Relaxed structures: HfNi6Ge3Si3

Biaxial strain was applied to HfNi6Ge3Si3 in the (0001) plane. Positive strain is tensile. The atoms and the rest of the lattice relaxed, so that the only stress is the imposed one.

HfNi6Ge3Si3 (P-6m2), unstable to distortion according to a learned potential, relaxed in PBEsol (GPAW):
{"group": "P-6m2", "cell": {"a": 4.966, "c": 7.658}, "sites": [["Ge", "1d", "1/3", "2/3", 0.5], ["Ge", "1e", "2/3", "1/3", 0], ["Ge", "1f", "2/3", "1/3", 0.5], ["Hf", "1a", 0, 0, 0], ["Ni", "6n", 0.0023, 0.5012, 0.2466], ["Si", "1c", "1/3", "2/3", 0], ["Si", "2g", 0, 0, 0.3418]]}

HfNi6Ge3Si3 (P-6m2), -0.75% biaxial strain in the (0001) plane, relaxed in PBEsol (GPAW):
{"group": "P-6m2", "cell": {"a": 4.929, "c": 7.691}, "sites": [["Ge", "1d", "1/3", "2/3", 0.5], ["Ge", "1e", "2/3", "1/3", 0], ["Ge", "1f", "2/3", "1/3", 0.5], ["Hf", "1a", 0, 0, 0], ["Ni", "6n", 0.0022, 0.5011, 0.2468], ["Si", "1c", "1/3", "2/3", 0], ["Si", "2g", 0, 0, 0.3419]]}

HfNi6Ge3Si3 (P-6m2), -1.5% biaxial strain in the (0001) plane, relaxed in PBEsol (GPAW):
{"group": "P-6m2", "cell": {"a": 4.891, "c": 7.725}, "sites": [["Ge", "1d", "1/3", "2/3", 0.5], ["Ge", "1e", "2/3", "1/3", 0], ["Ge", "1f", "2/3", "1/3", 0.5], ["Hf", "1a", 0, 0, 0], ["Ni", "6n", 0.0021, 0.501, 0.2469], ["Si", "1c", "1/3", "2/3", 0], ["Si", "2g", 0, 0, 0.3421]]}

HfNi6Ge3Si3 (P-6m2), -2.25% biaxial strain in the (0001) plane, relaxed in PBEsol (GPAW):
{"group": "P-6m2", "cell": {"a": 4.854, "c": 7.76}, "sites": [["Ge", "1d", "1/3", "2/3", 0.5], ["Ge", "1e", "2/3", "1/3", 0], ["Ge", "1f", "2/3", "1/3", 0.5], ["Hf", "1a", 0, 0, 0], ["Ni", "6n", 0.0019, 0.501, 0.247], ["Si", "1c", "1/3", "2/3", 0], ["Si", "2g", 0, 0, 0.3423]]}

HfNi6Ge3Si3 (P-6m2), -2.25% biaxial strain in the (0001) plane, other dimensions held, relaxed in PBEsol (GPAW):
{"group": "P-6m2", "cell": {"a": 4.854, "c": 7.659}, "sites": [["Ge", "1d", "1/3", "2/3", 0.5], ["Ge", "1e", "2/3", "1/3", 0], ["Ge", "1f", "2/3", "1/3", 0.5], ["Hf", "1a", 0, 0, 0], ["Ni", "6n", 0.002, 0.501, 0.2469], ["Si", "1c", "1/3", "2/3", 0], ["Si", "2g", 0, 0, 0.3424]]}
